Crystal record: K2MgNi4Ge3 (I4/mmm)

The starting structure is that of K2Mg5Sn3 (I4/mmm), with the Mg on one of its sites replaced by Ni, and Sn replaced by Ge.

Method
VASP relaxed the atoms and the lattice in PBE, with PBE PAW potentials (Mg, K_sv, Ni_pv, Ge_d), a 520 eV cutoff, Gaussian smearing of 0.1 eV and 7×7×7 k-points along the computed cell's own vectors. The spins are collinear and spin–orbit coupling is left out, so no moment has an orbital part. An atom's moment is the part within a sphere round it, so the atoms' moments needn't add up to the cell's.

Computing times, on virtual CPUs of a shared Intel Xeon server
Method | k-points | Work | Runs | Total CPU time
PBE (VASP) | 7×7×7 | 1 cell of 10 atoms, relaxed | 10 | 3.2 h
A total includes any relaxation, mostly from another method's geometry, and further runs for band edges, spin states, other properties or references, whose cells and meshes can differ.

The atoms moved far, or the cell changed much in shape, as it relaxed. So its bonds may not be those of the starting structure. The PBE formation energy is against the pure elements, each relaxed by the same method, and has no fitted corrections. In a test on known compounds, such values lay typically 0.05 eV per atom from measured enthalpies, and over 0.18 in one case of ten. It doesn't show whether the crystal is stable against other compounds.

Results
Net spin moment of the 10-atom cell: PBE gives 0.00 μB
Formation energy: PBE gives −0.178 eV/atom
Volume: PBE gives 19.69 Å³ per atom

In PBE the state given has no atom with a moment of 0.1 μB or more, and no gap or one of under 0.1 eV. Its spins started with sizes of 1.5 μB on Ni. The crystal was first relaxed from a start with parallel spins, and two other patterns of signs were then tried at that geometry. Both ended with much the same moments as the first. An order that wasn't tried may lie lower. The relaxation kept the symmetry of the atoms and their starting spins. Any distortions of under 0.02 Å were then averaged out.

Structure
The crystal is tetragonal (I4/mmm). Its 10-atom cell in extended XYZ format, in Å:
10
Lattice="0 -4.0182 0 -4.0182 0 0 2.0091 -2.0091 -12.1959" pbc="T T T"
Mg -2.009 -2.009 0
K 0 -4.018 -4.522
K -2.009 -2.009 -7.674
Ni 0 -2.009 -1.595
Ni -2.009 -4.018 -1.595
Ni -2.009 -4.018 -10.601
Ni 0 -2.009 -10.601
Ge 0 0 0
Ge -2.009 -2.009 -2.925
Ge 0 -4.018 -9.271

Spin moments in μB, in the same order of atoms:
PBE: 0.00 0.00 0.00 0.00 0.00 0.00 0.00 0.00 0.00 0.00